Relaxed structures: HfGeSe

In HfGeSe, one Se atom in 16 was replaced by Cl or Br. All runs used one cell of 48 atoms, in which the atoms and the lattice relaxed.

HfGeSe (P4/nmm), relaxed in r2SCAN:
{"group": "P4/nmm", "origin": 2, "cell": {"a": 3.714, "c": 8.194}, "sites": [["Ge", "2a", 0.25, 0.75, 0], ["Hf", "2c", 0.25, 0.25, 0.7392], ["Se", "2c", 0.25, 0.25, 0.3788]]}

HfGeSe (P4/nmm), relaxed in PBEsol:
{"group": "P4/nmm", "origin": 2, "cell": {"a": 3.683, "c": 8.104}, "sites": [["Ge", "2a", 0.25, 0.75, 0], ["Hf", "2c", 0.25, 0.25, 0.7371], ["Se", "2c", 0.25, 0.25, 0.3809]]}

HfGeSe (P4/nmm), relaxed in r2SCAN+D3(BJ):
{"group": "P4/nmm", "origin": 2, "cell": {"a": 3.695, "c": 8.146}, "sites": [["Ge", "2a", 0.25, 0.75, 0], ["Hf", "2c", 0.25, 0.25, 0.7386], ["Se", "2c", 0.25, 0.25, 0.3792]]}

Cl substituting for Se in HfGeSe (P4/nmm), 1 in 16, relaxed in r2SCAN:
{"group": "I4mm", "cell": {"a": 10.479, "c": 16.458}, "sites": [["Cl", "2a", 0, 0, 0.1913], ["Ge", "8c", 0.125, 0.125, 0.3743], ["Ge", "8c", 0.1251, 0.1251, 0.8741], ["Ge", "16e", 0.1245, 0.3749, 0.8753], ["Hf", "2a", 0, 0, 0.0012], ["Hf", "2a", 0, 0, 0.5046], ["Hf", "4b", 0, 0.5, 0.0054], ["Hf", "8c", 0.25, 0.25, 0.5046], ["Hf", "8d", 0, 0.2501, 0.7447], ["Hf", "8d", 0, 0.2542, 0.246], ["Se", "2a", 0, 0, 0.6853], ["Se", "4b", 0, 0.5, 0.1859], ["Se", "8c", 0.2488, 0.2488, 0.1857], ["Se", "8d", 0, 0.247, 0.0646], ["Se", "8d", 0, 0.2502, 0.5642]]}

Cl substituting for Se in HfGeSe (P4/nmm), 1 in 16, relaxed in PBEsol:
{"group": "I4mm", "cell": {"a": 10.392, "c": 16.264}, "sites": [["Cl", "2a", 0, 0, 0.19], ["Ge", "8c", 0.125, 0.125, 0.3744], ["Ge", "8c", 0.1251, 0.1251, 0.8743], ["Ge", "16e", 0.1247, 0.3749, 0.8752], ["Hf", "2a", 0, 0, 0.003], ["Hf", "2a", 0, 0, 0.5058], ["Hf", "4b", 0, 0.5, 0.0065], ["Hf", "8c", 0.2499, 0.2499, 0.5057], ["Hf", "8d", 0, 0.2501, 0.7437], ["Hf", "8d", 0, 0.2532, 0.2446], ["Se", "2a", 0, 0, 0.6843], ["Se", "4b", 0, 0.5, 0.1848], ["Se", "8c", 0.2489, 0.2489, 0.1845], ["Se", "8d", 0, 0.2474, 0.0656], ["Se", "8d", 0, 0.2501, 0.5653]]}

Cl substituting for Se in HfGeSe (P4/nmm), 1 in 16, relaxed in r2SCAN+D3(BJ):
{"group": "I4mm", "cell": {"a": 10.427, "c": 16.354}, "sites": [["Cl", "2a", 0, 0, 0.1908], ["Ge", "8c", 0.125, 0.125, 0.3743], ["Ge", "8c", 0.1251, 0.1251, 0.8741], ["Ge", "16e", 0.1246, 0.3749, 0.8753], ["Hf", "2a", 0, 0, 0.0018], ["Hf", "2a", 0, 0, 0.5049], ["Hf", "4b", 0, 0.5, 0.0057], ["Hf", "8c", 0.2499, 0.2499, 0.505], ["Hf", "8d", 0, 0.2501, 0.7444], ["Hf", "8d", 0, 0.2539, 0.2456], ["Se", "2a", 0, 0, 0.6851], ["Se", "4b", 0, 0.5, 0.1856], ["Se", "8c", 0.2488, 0.2488, 0.1854], ["Se", "8d", 0, 0.2471, 0.0649], ["Se", "8d", 0, 0.2501, 0.5645]]}

Br substituting for Se in HfGeSe (P4/nmm), 1 in 16, relaxed in r2SCAN:
{"group": "I4mm", "cell": {"a": 10.493, "c": 16.489}, "sites": [["Br", "2a", 0, 0, 0.1874], ["Ge", "8c", 0.1251, 0.1251, 0.8741], ["Ge", "8c", 0.1252, 0.1252, 0.3744], ["Ge", "16e", 0.1244, 0.3746, 0.8756], ["Hf", "2a", 0, 0, 0.0007], ["Hf", "2a", 0, 0, 0.5043], ["Hf", "4b", 0, 0.5, 0.0052], ["Hf", "8c", 0.25, 0.25, 0.5047], ["Hf", "8d", 0, 0.2499, 0.7449], ["Hf", "8d", 0, 0.2565, 0.2468], ["Se", "2a", 0, 0, 0.6854], ["Se", "4b", 0, 0.5, 0.1859], ["Se", "8c", 0.2492, 0.2492, 0.186], ["Se", "8d", 0, 0.2486, 0.0639], ["Se", "8d", 0, 0.25, 0.5641]]}

Br substituting for Se in HfGeSe (P4/nmm), 1 in 16, relaxed in PBEsol:
{"group": "I4mm", "cell": {"a": 10.408, "c": 16.282}, "sites": [["Br", "2a", 0, 0, 0.1861], ["Ge", "8c", 0.1251, 0.1251, 0.8742], ["Ge", "8c", 0.1252, 0.1252, 0.3744], ["Ge", "16e", 0.1245, 0.3747, 0.8755], ["Hf", "2a", 0, 0, 0.0024], ["Hf", "2a", 0, 0, 0.5056], ["Hf", "4b", 0, 0.5, 0.0064], ["Hf", "8c", 0.2499, 0.2499, 0.5059], ["Hf", "8d", 0, 0.2501, 0.7438], ["Hf", "8d", 0, 0.2557, 0.2453], ["Se", "2a", 0, 0, 0.6844], ["Se", "4b", 0, 0.5, 0.1847], ["Se", "8c", 0.2493, 0.2493, 0.1847], ["Se", "8d", 0, 0.2488, 0.0651], ["Se", "8d", 0, 0.25, 0.5653]]}

Br substituting for Se in HfGeSe (P4/nmm), 1 in 16, relaxed in r2SCAN+D3(BJ):
{"group": "I4mm", "cell": {"a": 10.442, "c": 16.38}, "sites": [["Br", "2a", 0, 0, 0.1871], ["Ge", "8c", 0.1251, 0.1251, 0.8741], ["Ge", "8c", 0.1252, 0.1252, 0.3744], ["Ge", "16e", 0.1244, 0.3747, 0.8756], ["Hf", "2a", 0, 0, 0.0012], ["Hf", "2a", 0, 0, 0.5047], ["Hf", "4b", 0, 0.5, 0.0056], ["Hf", "8c", 0.25, 0.25, 0.505], ["Hf", "8d", 0, 0.25, 0.7445], ["Hf", "8d", 0, 0.2562, 0.2463], ["Se", "2a", 0, 0, 0.6851], ["Se", "4b", 0, 0.5, 0.1856], ["Se", "8c", 0.2492, 0.2492, 0.1857], ["Se", "8d", 0, 0.2486, 0.0643], ["Se", "8d", 0, 0.25, 0.5644]]}
